Relaxed structures: NbN

Films of NbN with (110) faces were cut to different thicknesses. Each has the bulk's composition, and bare surfaces. The in-plane lattice was held at the bulk's, and all atoms relaxed.

The (110) surface of NbN (I41md), 4.1 Å film, relaxed in PBE (VASP):
8
Lattice="5.5596 -0.0005 0 -1.5234 3.8238 0 0 0 16.0867" pbc="T T F"
N 3.488 0.29 6.603
Nb 2.071 1.866 6.617
Nb 5.538 0.046 7.502
N 0.084 2.253 7.612
N 2.864 2.253 8.475
Nb 2.758 0.046 8.585
N 0.708 0.29 9.484
Nb -0.708 1.866 9.469

The (110) surface of NbN (I41md), 5.1 Å film, relaxed in PBE (VASP):
10
Lattice="5.5596 -0.0005 0 -1.5234 3.8238 0 0 0 17.1156" pbc="T T F"
N 3.508 0.294 6.544
Nb 2.092 1.836 6.58
Nb -0.001 0.077 7.516
N 0.063 2.232 7.644
N 2.775 2.213 8.558
Nb 1.232 3.814 8.558
N 0.82 0.335 9.471
Nb -0.709 1.855 9.599
Nb 2.02 2.017 10.535
N 3.511 0.287 10.572

The (110) surface of NbN (I41md), 6.2 Å film, relaxed in PBE (VASP):
12
Lattice="5.5596 -0.0005 0 -1.5234 3.8238 0 0 0 18.1445" pbc="T T F"
N 3.515 0.294 6.569
Nb 2.081 1.84 6.609
Nb -0.027 0.084 7.484
N 0.08 2.241 7.607
N 2.779 2.226 8.577
Nb 1.262 3.821 8.586
N 0.761 0.314 9.568
Nb -0.756 1.91 9.559
N 3.622 0.329 10.537
Nb 1.991 1.995 10.661
Nb -1.461 3.752 11.536
N -0.027 2.207 11.575

The (110) surface of NbN (I41md), 7.2 Å film, relaxed in PBE (VASP):
14
Lattice="5.5596 -0.0005 0 -1.5234 3.8238 0 0 0 19.1734" pbc="T T F"
N 3.533 0.286 6.559
Nb 2.094 1.839 6.601
Nb 5.528 0.077 7.505
N 0.075 2.236 7.614
N 2.791 2.223 8.546
Nb 1.243 3.808 8.554
N 0.767 0.306 9.587
Nb -0.735 1.922 9.587
N 3.555 0.305 10.628
Nb 1.997 1.913 10.619
N 0.069 2.252 11.559
Nb 4.066 3.746 11.669
Nb 2.785 0.105 12.572
N 2.762 2.222 12.615
